Relaxed structures: Pb3ZrTi2O9

In Pb3ZrTi2O9, every Ti atom was replaced by Sn or Hf. Each began in the structure of Pb3ZrTi2O9, and the atoms and the lattice relaxed within its symmetry.

Pb3ZrTi2O9 (P4/mmm), unstable to distortion according to a learned potential, relaxed in LDA (VASP):
{"group": "P4/mmm", "cell": {"a": 3.985, "c": 11.835}, "sites": [["O", "1c", 0.5, 0.5, 0], ["O", "2e", 0, 0.5, 0.5], ["O", "2h", 0.5, 0.5, 0.3221], ["O", "4i", 0, 0.5, 0.1622], ["Pb", "1a", 0, 0, 0], ["Pb", "2g", 0, 0, 0.3207], ["Ti", "2h", 0.5, 0.5, 0.1624], ["Zr", "1d", 0.5, 0.5, 0.5]]}

Pb3ZrHf2O9 (P4/mmm), unstable to distortion according to a learned potential, relaxed in LDA (VASP):
{"group": "P4/mmm", "cell": {"a": 4.089, "c": 12.272}, "sites": [["Hf", "2h", 0.5, 0.5, 0.166], ["O", "1c", 0.5, 0.5, 0], ["O", "2e", 0, 0.5, 0.5], ["O", "2h", 0.5, 0.5, 0.3318], ["O", "4i", 0, 0.5, 0.166], ["Pb", "1a", 0, 0, 0], ["Pb", "2g", 0, 0, 0.332], ["Zr", "1d", 0.5, 0.5, 0.5]]}

Pb3ZrSn2O9 (P4/mmm), held on the lattice of Pb3ZrTi2O9, relaxed in LDA (VASP):
{"group": "P4/mmm", "cell": {"a": 3.985, "c": 11.835}, "sites": [["O", "1c", 0.5, 0.5, 0], ["O", "2e", 0, 0.5, 0.5], ["O", "2h", 0.5, 0.5, 0.3306], ["O", "4i", 0, 0.5, 0.166], ["Pb", "1a", 0, 0, 0], ["Pb", "2g", 0, 0, 0.3309], ["Sn", "2h", 0.5, 0.5, 0.1654], ["Zr", "1d", 0.5, 0.5, 0.5]]}
